Relaxed structures: Ag

The amount of Au in Ag was varied, by putting it in place of one Ag atom in cells of 27, 16 and 8 atoms. In each cell the atoms and the lattice relaxed.

Au substituting for Ag in Ag (Fm-3m), 3.7% Au, relaxed in PBE (Quantum ESPRESSO):
{"group": "Fm-3m", "cell": {"a": 12.453}, "sites": [["Ag", "24e", 0, 0, 0.3334], ["Ag", "32f", 0.1666, 0.1666, 0.3334], ["Ag", "48h", 0, 0.1668, 0.1668], ["Au", "4a", 0, 0, 0]]}

Au substituting for Ag in Ag (Fm-3m), 6.25% Au, relaxed in PBE (Quantum ESPRESSO):
{"group": "Im-3m", "cell": {"a": 8.297}, "sites": [["Ag", "6b", 0, 0, 0.5], ["Ag", "24h", 0, 0.2501, 0.2501], ["Au", "2a", 0, 0, 0]]}

Au substituting for Ag in Ag (Fm-3m), 12.5% Au, relaxed in PBE (Quantum ESPRESSO):
{"group": "Fm-3m", "cell": {"a": 8.293}, "sites": [["Ag", "4b", 0, 0, 0.5], ["Ag", "24d", 0, 0.25, 0.25], ["Au", "4a", 0, 0, 0]]}
